Relaxed structures: ZnS

In ZnS, one Zn atom in 18 (site 3 of 3) was replaced by Zr or Ta. All runs used one cell of 36 atoms, in which the atoms and the lattice relaxed.

Zr substituting for Zn (site 3 of 3) in ZnS (P63mc), 1 in 18, spin-polarized, relaxed in r2SCAN (VASP):
{"group": "P31m", "cell": {"a": 6.634, "c": 18.825}, "sites": [["S", "1a", 0, 0, 0.032], ["S", "1a", 0, 0, 0.708], ["S", "2b", "1/3", "2/3", 0.0411], ["S", "2b", "1/3", "2/3", 0.7069], ["S", "3c", 0, 0.3339, 0.5426], ["S", "3c", 0, 0.3566, 0.2127], ["S", "3c", 0, 0.6645, 0.872], ["S", "3c", 0, 0.6705, 0.3775], ["Zn", "1a", 0, 0, 0.8324], ["Zn", "2b", "1/3", "2/3", 0.1658], ["Zn", "2b", "1/3", "2/3", 0.8307], ["Zn", "3c", 0, 0.3327, 0.6665], ["Zn", "3c", 0, 0.3388, 0.337], ["Zn", "3c", 0, 0.6623, 0.9962], ["Zn", "3c", 0, 0.6677, 0.5019], ["Zr", "1a", 0, 0, 0.1668]]}

Zr substituting for Zn (site 3 of 3) in ZnS (P63mc), 1 in 18, spin-polarized, relaxed in PBEsol (VASP):
{"group": "P31m", "cell": {"a": 6.598, "c": 18.727}, "sites": [["S", "1a", 0, 0, 0.292], ["S", "1a", 0, 0, 0.9661], ["S", "2b", "1/3", "2/3", 0.2931], ["S", "2b", "1/3", "2/3", 0.9593], ["S", "3c", 0, 0.3296, 0.6227], ["S", "3c", 0, 0.3351, 0.1278], ["S", "3c", 0, 0.6461, 0.7876], ["S", "3c", 0, 0.6661, 0.4575], ["Zn", "1a", 0, 0, 0.1676], ["Zn", "2b", "1/3", "2/3", 0.1693], ["Zn", "2b", "1/3", "2/3", 0.8351], ["Zn", "3c", 0, 0.3323, 0.4981], ["Zn", "3c", 0, 0.3373, 0.0037], ["Zn", "3c", 0, 0.6613, 0.6628], ["Zn", "3c", 0, 0.6672, 0.3333], ["Zr", "1a", 0, 0, 0.8325]]}

Ta substituting for Zn (site 3 of 3) in ZnS (P63mc), 1 in 18, spin-polarized, relaxed in r2SCAN (VASP):
{"group": "P31m", "cell": {"a": 6.619, "c": 18.753}, "sites": [["S", "1a", 0, 0, 0.0385], ["S", "1a", 0, 0, 0.7078], ["S", "2b", "1/3", "2/3", 0.0414], ["S", "2b", "1/3", "2/3", 0.7076], ["S", "3c", 0, 0.3336, 0.5419], ["S", "3c", 0, 0.3393, 0.21], ["S", "3c", 0, 0.6661, 0.8736], ["S", "3c", 0, 0.6685, 0.3759], ["Ta", "1a", 0, 0, 0.167], ["Zn", "1a", 0, 0, 0.8323], ["Zn", "2b", "1/3", "2/3", 0.166], ["Zn", "2b", "1/3", "2/3", 0.8321], ["Zn", "3c", 0, 0.3333, 0.6664], ["Zn", "3c", 0, 0.3364, 0.3357], ["Zn", "3c", 0, 0.6628, 0.9981], ["Zn", "3c", 0, 0.6671, 0.501]]}

Ta substituting for Zn (site 3 of 3) in ZnS (P63mc), 1 in 18, spin-polarized, relaxed in PBEsol (VASP):
{"group": "P31m", "cell": {"a": 6.582, "c": 18.661}, "sites": [["S", "1a", 0, 0, 0.0393], ["S", "1a", 0, 0, 0.708], ["S", "2b", "1/3", "2/3", 0.0413], ["S", "2b", "1/3", "2/3", 0.7076], ["S", "3c", 0, 0.3335, 0.5421], ["S", "3c", 0, 0.3375, 0.21], ["S", "3c", 0, 0.6661, 0.8735], ["S", "3c", 0, 0.6683, 0.3759], ["Ta", "1a", 0, 0, 0.167], ["Zn", "1a", 0, 0, 0.8325], ["Zn", "2b", "1/3", "2/3", 0.1658], ["Zn", "2b", "1/3", "2/3", 0.8319], ["Zn", "3c", 0, 0.3331, 0.6666], ["Zn", "3c", 0, 0.336, 0.3357], ["Zn", "3c", 0, 0.6629, 0.9979], ["Zn", "3c", 0, 0.6669, 0.501]]}
